Relaxed structures: TaW3Mo2N6

One point defect at a time was put into TaW3Mo2N6: N vacancy (site 3 of 6); N vacancy (site 6 of 6). The perfect cell has 48 atoms. Its lattice was held, and the atoms relaxed.

TaW3Mo2N6 (P3m1), relaxed in r2SCAN:
{"group": "P3m1", "cell": {"a": 2.959, "c": 18.863}, "sites": [["Mo", "1a", 0, 0, 0.2829], ["Mo", "1a", 0, 0, 0.6156], ["N", "1a", 0, 0, 0.1775], ["N", "1a", 0, 0, 0.5102], ["N", "1a", 0, 0, 0.843], ["N", "1c", "2/3", "1/3", 0.0118], ["N", "1c", "2/3", "1/3", 0.3433], ["N", "1c", "2/3", "1/3", 0.675], ["Ta", "1a", 0, 0, 0.9483], ["W", "1c", "2/3", "1/3", 0.1156], ["W", "1c", "2/3", "1/3", 0.4476], ["W", "1c", "2/3", "1/3", 0.7792]]}

TaW3Mo2N6 (P3m1), relaxed in r2SCAN+D3(BJ):
{"group": "P3m1", "cell": {"a": 2.947, "c": 18.841}, "sites": [["Mo", "1a", 0, 0, 0.3845], ["Mo", "1a", 0, 0, 0.7172], ["N", "1a", 0, 0, 0.1569], ["N", "1a", 0, 0, 0.4897], ["N", "1a", 0, 0, 0.8224], ["N", "1c", "2/3", "1/3", 0.3249], ["N", "1c", "2/3", "1/3", 0.6567], ["N", "1c", "2/3", "1/3", 0.988], ["Ta", "1a", 0, 0, 0.0518], ["W", "1c", "2/3", "1/3", 0.2208], ["W", "1c", "2/3", "1/3", 0.5524], ["W", "1c", "2/3", "1/3", 0.8845]]}

A neutral N vacancy (site 3 of 6) in TaW3Mo2N6 (P3m1), 48-atom cell, relaxed in r2SCAN:
{"group": "P3m1", "cell": {"a": 5.918, "c": 18.863}, "sites": [["Mo", "1c", "2/3", "1/3", 0.2813], ["Mo", "1c", "2/3", "1/3", 0.6175], ["Mo", "3d", 0.1547, 0.3095, 0.2886], ["Mo", "3d", 0.1672, 0.3343, 0.6118], ["N", "1a", 0, 0, 0.012], ["N", "1a", 0, 0, 0.6724], ["N", "1c", "2/3", "1/3", 0.1772], ["N", "1c", "2/3", "1/3", 0.5101], ["N", "1c", "2/3", "1/3", 0.8432], ["N", "3d", 0.0076, 0.5038, 0.3396], ["N", "3d", 0.0104, 0.5052, 0.6734], ["N", "3d", 0.1602, 0.3205, 0.1834], ["N", "3d", 0.1657, 0.3314, 0.8434], ["N", "3d", 0.1684, 0.3368, 0.5062], ["N", "3d", 0.5004, 0.0007, 0.0146], ["Ta", "1c", "2/3", "1/3", 0.9504], ["Ta", "3d", 0.1679, 0.3358, 0.9492], ["W", "1a", 0, 0, 0.117], ["W", "1a", 0, 0, 0.4446], ["W", "1a", 0, 0, 0.7777], ["W", "3d", 0.0014, 0.5007, 0.7788], ["W", "3d", 0.012, 0.506, 0.1185], ["W", "3d", 0.5036, 0.0071, 0.4436]]}

A neutral N vacancy (site 3 of 6) in TaW3Mo2N6 (P3m1), 48-atom cell, relaxed in PBEsol:
{"group": "P3m1", "cell": {"a": 5.881, "c": 18.823}, "sites": [["Mo", "1c", "2/3", "1/3", 0.2874], ["Mo", "1c", "2/3", "1/3", 0.6131], ["Mo", "3d", 0.1593, 0.3185, 0.2866], ["Mo", "3d", 0.1671, 0.3341, 0.6131], ["N", "1a", 0, 0, 0.0121], ["N", "1a", 0, 0, 0.6724], ["N", "1c", "2/3", "1/3", 0.1817], ["N", "1c", "2/3", "1/3", 0.5076], ["N", "1c", "2/3", "1/3", 0.8445], ["N", "3d", 0.0053, 0.5026, 0.0149], ["N", "3d", 0.0168, 0.5084, 0.3416], ["N", "3d", 0.1587, 0.3175, 0.5069], ["N", "3d", 0.1615, 0.3231, 0.1814], ["N", "3d", 0.1657, 0.3314, 0.8419], ["N", "3d", 0.5011, 0.0022, 0.6733], ["Ta", "1c", "2/3", "1/3", 0.9523], ["Ta", "3d", 0.1673, 0.3346, 0.9484], ["W", "1a", 0, 0, 0.1166], ["W", "1a", 0, 0, 0.439], ["W", "1a", 0, 0, 0.7773], ["W", "3d", 0.0009, 0.5004, 0.4452], ["W", "3d", 0.0022, 0.5011, 0.1191], ["W", "3d", 0.5011, 0.0022, 0.7786]]}

A neutral N vacancy (site 3 of 6) in TaW3Mo2N6 (P3m1), 48-atom cell, relaxed in r2SCAN+D3(BJ):
{"group": "P3m1", "cell": {"a": 5.894, "c": 18.841}, "sites": [["Mo", "1c", "2/3", "1/3", 0.2812], ["Mo", "1c", "2/3", "1/3", 0.617], ["Mo", "3d", 0.1546, 0.3093, 0.2886], ["Mo", "3d", 0.1669, 0.3339, 0.6117], ["N", "1a", 0, 0, 0.0123], ["N", "1a", 0, 0, 0.6726], ["N", "1c", "2/3", "1/3", 0.1774], ["N", "1c", "2/3", "1/3", 0.51], ["N", "1c", "2/3", "1/3", 0.8431], ["N", "3d", 0.0071, 0.5036, 0.3397], ["N", "3d", 0.0095, 0.5048, 0.6734], ["N", "3d", 0.1606, 0.3212, 0.1835], ["N", "3d", 0.1659, 0.3318, 0.8434], ["N", "3d", 0.1679, 0.3358, 0.5063], ["N", "3d", 0.5004, 0.0008, 0.0146], ["Ta", "1c", "2/3", "1/3", 0.95], ["Ta", "3d", 0.1677, 0.3354, 0.9492], ["W", "1a", 0, 0, 0.1171], ["W", "1a", 0, 0, 0.4442], ["W", "1a", 0, 0, 0.7778], ["W", "3d", 0.0015, 0.5007, 0.7787], ["W", "3d", 0.0111, 0.5055, 0.1184], ["W", "3d", 0.5033, 0.0066, 0.4437]]}

A neutral N vacancy (site 6 of 6) in TaW3Mo2N6 (P3m1), 48-atom cell, relaxed in r2SCAN:
{"group": "P3m1", "cell": {"a": 5.918, "c": 18.863}, "sites": [["Mo", "1a", 0, 0, 0.28], ["Mo", "1a", 0, 0, 0.6149], ["Mo", "3d", 0.5005, 0.0009, 0.2831], ["Mo", "3d", 0.5038, 0.0076, 0.6189], ["N", "1a", 0, 0, 0.173], ["N", "1a", 0, 0, 0.5082], ["N", "1b", "1/3", "2/3", 0.0071], ["N", "1b", "1/3", "2/3", 0.3438], ["N", "1b", "1/3", "2/3", 0.6779], ["N", "3d", 0.0006, 0.5003, 0.5117], ["N", "3d", 0.0032, 0.5016, 0.1756], ["N", "3d", 0.3206, 0.1603, 0.6822], ["N", "3d", 0.3254, 0.1627, 0.0097], ["N", "3d", 0.3271, 0.1635, 0.344], ["N", "3d", 0.5016, 0.0031, 0.839], ["Ta", "1a", 0, 0, 0.9435], ["Ta", "3d", 0.5028, 0.0056, 0.9448], ["W", "1b", "1/3", "2/3", 0.1111], ["W", "1b", "1/3", "2/3", 0.4484], ["W", "1b", "1/3", "2/3", 0.7786], ["W", "3d", 0.3097, 0.1549, 0.7862], ["W", "3d", 0.336, 0.168, 0.4485], ["W", "3d", 0.3366, 0.1683, 0.1134]]}

A neutral N vacancy (site 6 of 6) in TaW3Mo2N6 (P3m1), 48-atom cell, relaxed in PBEsol:
{"group": "P3m1", "cell": {"a": 5.881, "c": 18.823}, "sites": [["Mo", "1a", 0, 0, 0.2801], ["Mo", "1a", 0, 0, 0.6151], ["Mo", "3d", 0.5003, 0.0006, 0.2828], ["Mo", "3d", 0.502, 0.0039, 0.6189], ["N", "1a", 0, 0, 0.174], ["N", "1a", 0, 0, 0.5091], ["N", "1b", "1/3", "2/3", 0.008], ["N", "1b", "1/3", "2/3", 0.3433], ["N", "1b", "1/3", "2/3", 0.6783], ["N", "3d", 0.0015, 0.5007, 0.512], ["N", "3d", 0.0028, 0.5014, 0.1758], ["N", "3d", 0.3151, 0.1576, 0.0091], ["N", "3d", 0.3214, 0.1607, 0.6807], ["N", "3d", 0.3271, 0.1636, 0.3434], ["N", "3d", 0.5018, 0.0036, 0.8406], ["Ta", "1a", 0, 0, 0.9384], ["Ta", "3d", 0.5027, 0.0055, 0.9464], ["W", "1b", "1/3", "2/3", 0.112], ["W", "1b", "1/3", "2/3", 0.4482], ["W", "1b", "1/3", "2/3", 0.78], ["W", "3d", 0.3152, 0.1576, 0.7854], ["W", "3d", 0.3339, 0.1669, 0.1132], ["W", "3d", 0.3349, 0.1674, 0.4486]]}

A neutral N vacancy (site 6 of 6) in TaW3Mo2N6 (P3m1), 48-atom cell, relaxed in r2SCAN+D3(BJ):
{"group": "P3m1", "cell": {"a": 5.894, "c": 18.841}, "sites": [["Mo", "1a", 0, 0, 0.28], ["Mo", "1a", 0, 0, 0.6151], ["Mo", "3d", 0.5003, 0.0006, 0.2828], ["Mo", "3d", 0.5036, 0.0072, 0.6188], ["N", "1a", 0, 0, 0.1734], ["N", "1a", 0, 0, 0.5086], ["N", "1b", "1/3", "2/3", 0.0073], ["N", "1b", "1/3", "2/3", 0.3439], ["N", "1b", "1/3", "2/3", 0.6779], ["N", "3d", 0.0004, 0.5002, 0.5119], ["N", "3d", 0.003, 0.5015, 0.1757], ["N", "3d", 0.3214, 0.1607, 0.6821], ["N", "3d", 0.3242, 0.1621, 0.0096], ["N", "3d", 0.3276, 0.1638, 0.3439], ["N", "3d", 0.5012, 0.0024, 0.8393], ["Ta", "1a", 0, 0, 0.9426], ["Ta", "3d", 0.5028, 0.0056, 0.9449], ["W", "1b", "1/3", "2/3", 0.1112], ["W", "1b", "1/3", "2/3", 0.4484], ["W", "1b", "1/3", "2/3", 0.7787], ["W", "3d", 0.3103, 0.1551, 0.7862], ["W", "3d", 0.3358, 0.1679, 0.4485], ["W", "3d", 0.336, 0.168, 0.1132]]}
